Trigonal NaAgBaMnV2O8 from first principles

NaAgBaMnV2O8 was built from Na2BaFeV2O8 (P-3m1) by replacing 50% of the Na by Ag in an ordered pattern, then replacing Fe by Mn.

Structure relaxed by r2SCAN in the program VASP. Also run on that structure: the hybrid HSE06 (VASP). Relaxed separately: PBEsol (VASP).

Computing times, on virtual CPUs of a shared Intel Xeon server
Method | k-points | One run
r2SCAN (VASP) | 6×6×4 | not given
PBEsol (VASP) | 6×6×4 | not given
rMS-RPBEl (VASP) | 6×6×4 | not given
HSE06 (VASP) | 4×4×3 | not given
PBEsol+DMFT (w2dynamics) | 8×8×6 | 41 min on 8 CPUs
One run is the wall time to compute the 14-atom cell from scratch, at fixed geometry with those k-points, plus any analysis of its bands, orbitals and charges, which differs between methods. DMFT's k-points and times are for primitive cells, which can have fewer atoms, and one run covers its bands and all the iterations of its loop.

A machine-learned potential finds that this structure, once disturbed, distorts and gains at least 21 meV per atom. The formation energy's elemental references include antiferromagnetic fcc Mn. The spins were started parallel, and another order may lie lower.

The crystal is trigonal (P3m1). Its primitive cell in POSCAR format:
NaAgBaMnV2O8
1.0
-2.8259 4.8946 0
-2.8259 -4.8946 0
0 0 7.0252
O Ag Na V Mn Ba
8 1 1 2 1 1
Direct
0.3333 0.6667 0.0127
0.6667 0.3333 0.9855
0.1683 0.8317 0.685
0.8308 0.1692 0.3163
0.1683 0.3367 0.685
0.8308 0.6616 0.3163
0.6633 0.8317 0.685
0.3384 0.1692 0.3163
0.3333 0.6667 0.3406
0.6667 0.3333 0.6598
0.3333 0.6667 0.7707
0.6667 0.3333 0.2264
0 0 0.4991
0 0 0.0012

At 0 K, the machine-learned potential PET-OMat-S finds it unstable, with imaginary vibration at the zone centre (down to 112i cm⁻¹).

Band gap (eV): r2SCAN gives 1.83, HSE06 gives 3.23, PBEsol gives 1.02
Formation energy (eV/atom): r2SCAN gives −2.435, PBEsol gives −2.178
Spin moment per atom (μB): r2SCAN gives 0.36, HSE06 gives 0.36, PBEsol gives 0.36
Volume per atom (Å³): r2SCAN gives 13.88, PBEsol gives 13.55

In r2SCAN the valence edge is mainly Mn d. Dynamical mean-field theory (PBEsol+DMFT in w2dynamics; U = 6.8 eV and J = 0.76 eV on Mn d; U = 5.8 eV and J = 0.64 eV on V d; a static U of 8 eV on O p) describes the paramagnet at 600 K. Such results depend on U and J, and a gap is typically 0.6 eV off. The paramagnet is an insulator, whose states are 23% V and Mn d just below the gap and 75% just above. It has a gap of about 2.5 eV and unscreened d moments of up to 4.7 μB.